Orthorhombic ZrSnS3Se from first principles

The starting structure is a calculated one from the Open Quantum Materials Database.

Method
The geometry is from HSE06+D3 (VASP, 450 eV cutoff) under symmetry constraints. Single-point runs followed with the hybrid HISS+SOC (our DFT code). Values from r2SCAN+D3(BJ) (our DFT code) follow a separate relaxation.

Computing times, on virtual CPUs of a shared AMD EPYC server
Method | k-points | One run
HSE06+D3 (VASP) | 3×2×1 | not given
r2SCAN+D3(BJ) (our DFT code) | 7×4×2 | 1.7 min on 1 CPU
rMS-RPBEl (VASP) | 7×4×2 | not given
r2SCAN+D3(BJ)-ATM (our DFT code) | 7×4×2 | 56 s on 1 CPU
HISS+SOC (our DFT code) | 4×2×1 | 4.4 min on 2 CPUs
One run is the wall time to compute the 12-atom cell from scratch, at fixed geometry with those k-points, plus any analysis of its bands, orbitals and charges, which differs between methods. Semilocal runs correct the energies, forces and stresses of HSE06+D3 (VASP) for a coarse k-mesh, and a single run's time leaves them out.

The formation energy's elemental references include the S8 molecule. HSE06+D3 (VASP): In tests on layered crystals, this functional mostly had a layer's own lattice within 1%, but put the layers 2 to 3% too far apart. HISS is a doubly range-separated hybrid on PBE, with exact exchange only at middle range. The HSE06+D3 k-mesh is coarse, which can put its gap about 0.1 eV off.

Structure
data_ZrSnS3Se
_symmetry_space_group_name_H-M 'Pmn21'
_symmetry_Int_Tables_number 31
_cell_length_a 3.684
_cell_length_b 6.48
_cell_length_c 12.315
_cell_angle_alpha 90
_cell_angle_beta 90
_cell_angle_gamma 90
loop_
_atom_site_label
_atom_site_fract_x
_atom_site_fract_y
_atom_site_fract_z
S1 0 0.0765 0.3758
S2 0 0.7276 0.104
S3 0 0.7554 0.6073
Se1 0 0.4074 0.8589
Zr1 0 0.0715 0.9998
Sn1 0 0.4183 0.4812

Zr has 5 S at 2.53 to 2.58 and 1 Se at 2.78 Å; Sn has 4 S at 2.56 to 2.68 and 2 Se at 2.63 Å.

Properties
Band gap (eV): HSE06+D3 gives 0.93, r2SCAN+D3(BJ) gives 0.33, HISS+SOC gives 1.12
Formation energy (eV/atom): r2SCAN+D3(BJ) gives −1.123
Volume per atom (Å³): HSE06+D3 gives 24.50, r2SCAN+D3(BJ) gives 24.07
Harmonic-mean electron mass (m_e): r2SCAN+D3(BJ) gives 0.504
Harmonic-mean hole mass (m_e): r2SCAN+D3(BJ) gives 0.90

In HSE06+D3 the valence edge is mainly Se p and S p. Local-orbital LDA in the program GPAW disagrees on the band gap, giving 0.00 eV. rVV10 in our DFT code disagrees on the band gap, giving 0.00 eV.

Stability
At 0 K, rVV10 in our DFT code finds no imaginary vibration at the zone centre.